Relaxed structures: Ba2CaAu

The amount of Rb in Ba2CaAu was varied, by putting it in place of one Ba atom (12-fold site) in cells of 28, 16 and 8 atoms. In each cell the atoms and the lattice relaxed.

Ba2CaAu (R3m), relaxed in HISS:
{"group": "R3m", "cell": {"a": 4.574, "c": 32.955}, "sites": [["Au", "3a", 0, 0, 0.273], ["Ba", "3a", 0, 0, 0.7886], ["Ba", "3a", 0, 0, 0.9989], ["Ca", "3a", 0, 0, 0.5616]]}

Ba2CaAu (R3m), relaxed in HSE06:
{"group": "R3m", "cell": {"a": 4.563, "c": 32.772}, "sites": [["Au", "3a", 0, 0, 0.2729], ["Ba", "3a", 0, 0, 0.7888], ["Ba", "3a", 0, 0, 0.9988], ["Ca", "3a", 0, 0, 0.5616]]}

Rb substituting for Ba (12-fold site) in Ba2CaAu (R3m), 7.14% Rb, relaxed in r2SCAN:
{"group": "R3", "cell": {"a": 12.005, "c": 32.605}, "sites": [["Au", "3a", 0, 0, 0.7281], ["Au", "9b", 0.0494, 0.2378, 0.3925], ["Au", "9b", 0.1428, 0.715, 0.7287], ["Ba", "3a", 0, 0, 0.003], ["Ba", "9b", 0.043, 0.2336, 0.878], ["Ba", "9b", 0.0486, 0.2371, 0.6681], ["Ba", "9b", 0.1407, 0.7159, 0.0015], ["Ba", "9b", 0.1423, 0.7089, 0.2108], ["Ca", "3a", 0, 0, 0.4372], ["Ca", "9b", 0.0494, 0.2442, 0.1039], ["Ca", "9b", 0.1443, 0.7164, 0.4385], ["Rb", "3a", 0, 0, 0.2111]]}

Rb substituting for Ba (12-fold site) in Ba2CaAu (R3m), 7.14% Rb, relaxed in PBEsol:
{"group": "R3", "cell": {"a": 11.811, "c": 31.346}, "sites": [["Au", "3a", 0, 0, 0.2724], ["Au", "9b", 0.0484, 0.8094, 0.938], ["Au", "9b", 0.1449, 0.4289, 0.275], ["Ba", "3a", 0, 0, 0.9976], ["Ba", "9b", 0.0418, 0.81, 0.4553], ["Ba", "9b", 0.0495, 0.8067, 0.6664], ["Ba", "9b", 0.1438, 0.4345, 0.7876], ["Ba", "9b", 0.145, 0.4296, 0.9996], ["Ca", "3a", 0, 0, 0.5625], ["Ca", "9b", 0.0502, 0.8114, 0.2275], ["Ca", "9b", 0.1379, 0.4219, 0.5618], ["Rb", "3a", 0, 0, 0.7884]]}

Rb substituting for Ba (12-fold site) in Ba2CaAu (R3m), 7.14% Rb, relaxed in HISS:
{"group": "R3", "cell": {"a": 12.187, "c": 32.902}, "sites": [["Au", "3a", 0, 0, 0.728], ["Au", "9b", 0.0497, 0.2373, 0.3918], ["Au", "9b", 0.1427, 0.7149, 0.7287], ["Ba", "3a", 0, 0, 0.0033], ["Ba", "9b", 0.0429, 0.2335, 0.8785], ["Ba", "9b", 0.049, 0.2372, 0.6683], ["Ba", "9b", 0.1407, 0.7162, 0.0013], ["Ba", "9b", 0.1427, 0.7095, 0.2113], ["Ca", "3a", 0, 0, 0.4372], ["Ca", "9b", 0.0497, 0.2459, 0.1037], ["Ca", "9b", 0.1446, 0.7175, 0.4384], ["Rb", "3a", 0, 0, 0.2108]]}

Rb substituting for Ba (12-fold site) in Ba2CaAu (R3m), 7.14% Rb, relaxed in HSE06:
{"group": "R3", "cell": {"a": 12.161, "c": 32.694}, "sites": [["Au", "3a", 0, 0, 0.2718], ["Au", "9b", 0.0481, 0.8093, 0.9377], ["Au", "9b", 0.1459, 0.4295, 0.2749], ["Ba", "3a", 0, 0, 0.9964], ["Ba", "9b", 0.0427, 0.8095, 0.4556], ["Ba", "9b", 0.0497, 0.8072, 0.6654], ["Ba", "9b", 0.1428, 0.4335, 0.7883], ["Ba", "9b", 0.1453, 0.4295, 0.9983], ["Ca", "3a", 0, 0, 0.563], ["Ca", "9b", 0.0511, 0.8113, 0.2282], ["Ca", "9b", 0.1367, 0.4203, 0.5629], ["Rb", "3a", 0, 0, 0.7894]]}

Rb substituting for Ba (12-fold site) in Ba2CaAu (R3m), 12.5% Rb, relaxed in r2SCAN:
{"group": "R3m", "cell": {"a": 9.102, "c": 32.738}, "sites": [["Au", "3a", 0, 0, 0.272], ["Au", "9b", 0.0003, 0.5002, 0.2727], ["Ba", "3a", 0, 0, 0.9984], ["Ba", "9b", 0.0032, 0.5016, 0.9977], ["Ba", "9b", 0.1668, 0.3336, 0.1229], ["Ca", "3a", 0, 0, 0.5622], ["Ca", "9b", 0.1672, 0.3344, 0.8962], ["Rb", "3a", 0, 0, 0.7873]]}

Rb substituting for Ba (12-fold site) in Ba2CaAu (R3m), 12.5% Rb, relaxed in PBEsol:
{"group": "R3m", "cell": {"a": 8.976, "c": 31.273}, "sites": [["Au", "3a", 0, 0, 0.2718], ["Au", "9b", 0.0001, 0.5001, 0.2733], ["Ba", "3a", 0, 0, 0.9997], ["Ba", "9b", 0.0043, 0.5021, 0.9988], ["Ba", "9b", 0.1668, 0.3335, 0.1222], ["Ca", "3a", 0, 0, 0.5618], ["Ca", "9b", 0.0003, 0.5001, 0.562], ["Rb", "3a", 0, 0, 0.7864]]}

Rb substituting for Ba (12-fold site) in Ba2CaAu (R3m), 12.5% Rb, relaxed in HISS:
{"group": "R3m", "cell": {"a": 9.247, "c": 32.995}, "sites": [["Au", "3a", 0, 0, 0.7272], ["Au", "9b", 0.1669, 0.3338, 0.0605], ["Ba", "3a", 0, 0, 0.0023], ["Ba", "9b", 0.0002, 0.5001, 0.2109], ["Ba", "9b", 0.1682, 0.3364, 0.3356], ["Ca", "3a", 0, 0, 0.4377], ["Ca", "9b", 0.003, 0.5015, 0.4369], ["Rb", "3a", 0, 0, 0.2128]]}

Rb substituting for Ba (12-fold site) in Ba2CaAu (R3m), 12.5% Rb, relaxed in HSE06:
{"group": "R3m", "cell": {"a": 9.227, "c": 32.791}, "sites": [["Au", "3a", 0, 0, 0.7273], ["Au", "9b", 0.1669, 0.3338, 0.0606], ["Ba", "3a", 0, 0, 0.0023], ["Ba", "9b", 0.0001, 0.5001, 0.2107], ["Ba", "9b", 0.1682, 0.3364, 0.3357], ["Ca", "3a", 0, 0, 0.4378], ["Ca", "9b", 0.0031, 0.5015, 0.4369], ["Rb", "3a", 0, 0, 0.2126]]}

Rb substituting for Ba (12-fold site) in Ba2CaAu (R3m), 25% Rb, relaxed in r2SCAN:
8
Lattice="2.2799 3.9489 0 -2.2799 3.9489 0 -2.2799 -1.3163 22.2565" pbc="T T T"
Ba -2.28 3.949 0.075
Ba 0 5.265 4.081
Ca 0 2.633 7.509
Au -2.28 3.949 8.943
Ba 0 5.265 10.824
Rb 0 2.633 15.199
Ca -2.28 3.949 19.018
Au -2.28 1.316 20.401

Rb substituting for Ba (12-fold site) in Ba2CaAu (R3m), 25% Rb, relaxed in PBEsol:
8
Lattice="2.2474 3.8926 0 -2.2474 3.8926 0 -2.2474 -1.2975 21.3535" pbc="T T T"
Ba -2.247 3.893 0.089
Ba 0 5.19 3.889
Ca 0 2.595 7.193
Au -2.247 3.893 8.603
Ba 0 5.19 10.435
Rb 0 2.595 14.568
Ca -2.247 3.893 18.209
Au -2.247 1.298 19.573

Rb substituting for Ba (12-fold site) in Ba2CaAu (R3m), 25% Rb, relaxed in HISS:
8
Lattice="2.3154 4.0104 0 -2.3154 4.0104 0 -2.3154 -1.3368 22.3745" pbc="T T T"
Ba -2.315 4.01 0.053
Ba 0 5.347 4.086
Ca 0 2.674 7.569
Au -2.315 4.01 9.024
Ba 0 5.347 10.908
Rb 0 2.674 15.274
Ca -2.315 4.01 19.102
Au -2.315 1.337 20.491

Rb substituting for Ba (12-fold site) in Ba2CaAu (R3m), 25% Rb, relaxed in HSE06:
8
Lattice="2.3098 4.0008 0 -2.3098 4.0008 0 -2.3098 -1.3336 22.2331" pbc="T T T"
Ba -2.31 4.001 0.048
Ba 0 5.334 4.067
Ca 0 2.667 7.524
Au -2.31 4.001 8.966
Ba 0 5.334 10.84
Rb 0 2.667 15.182
Ca -2.31 4.001 18.977
Au -2.31 1.334 20.355
